Crystal record: W2Ir3Co3 (P-6m2)

The starting structure is a calculated one from the Open Quantum Materials Database.

Structure relaxed by PBEsol in our DFT code. Also run on that structure: OFR2 (VASP) and r2SCAN (VASP). Relaxed separately: the machine-learned potential PET-OMat-S.

Computing times, on virtual CPUs of a shared Intel Xeon server
Method | k-points | One run
PBEsol (our DFT code) | 8×8×8 | 1.7 min on 2 CPUs
OFR2 (VASP) | 8×8×8 | not given
r2SCAN (VASP) | 8×8×8 | not given
HSE06 (our DFT code) | 8×8×8 | 3.9 min on 16 CPUs
HISS (our DFT code) | 8×8×8 | 4.9 min on 16 CPUs
PET-OMat-S | n/a | under 1 s on 1 CPU
PBEsol+DMFT (w2dynamics) | 8×8×8 | not given
One run is the wall time to compute the 8-atom cell from scratch, at fixed geometry with those k-points, plus any analysis of its bands, orbitals and charges, which differs between methods. DMFT's k-points and times are for primitive cells, which can have fewer atoms, and one run covers its bands and all the iterations of its loop.

OFR2 is an orbital-free form of r2SCAN, made for metals, which takes the density's Laplacian in place of the kinetic energy density. The density of states is a broadened average over interpolated bands, and can be 20% or more from the value at the Fermi level itself. The spins were started parallel, and another order may lie lower.

The crystal is hexagonal (P-6m2). Its primitive cell in POSCAR format:
W2Ir3Co3
1.0
5.349 0 0
-2.6745 4.6324 0
0 0 4.1837
Co W Ir
3 2 3
Direct
0.4974 0.5026 0
0.0053 0.5026 0
0.4974 0.9947 0
0 0 0
0.3333 0.6667 0.5
0.8289 0.1711 0.5
0.3421 0.1711 0.5
0.8289 0.6579 0.5

Property | Method and value
Formation energy (eV/atom) | PBEsol gives −0.228, PET-OMat-S gives −0.226
Bulk modulus (GPa) | PBEsol gives 338, PET-OMat-S gives 297
Density of states within 0.4 eV of E_F (states/eV per atom) | PBEsol gives 0.73, OFR2 gives 0.65, r2SCAN gives 0.54
Shear modulus (GPa) | PBEsol gives 178, PET-OMat-S gives 162

The hybrid HISS in our DFT code disagrees on the density of states within 0.4 eV of E_F, giving 0.27 states/eV per atom. The hybrid HSE06 in our DFT code disagrees on the density of states within 0.4 eV of E_F, giving 0.31 states/eV per atom.

At 0 K, PBEsol finds no imaginary vibration at the zone centre.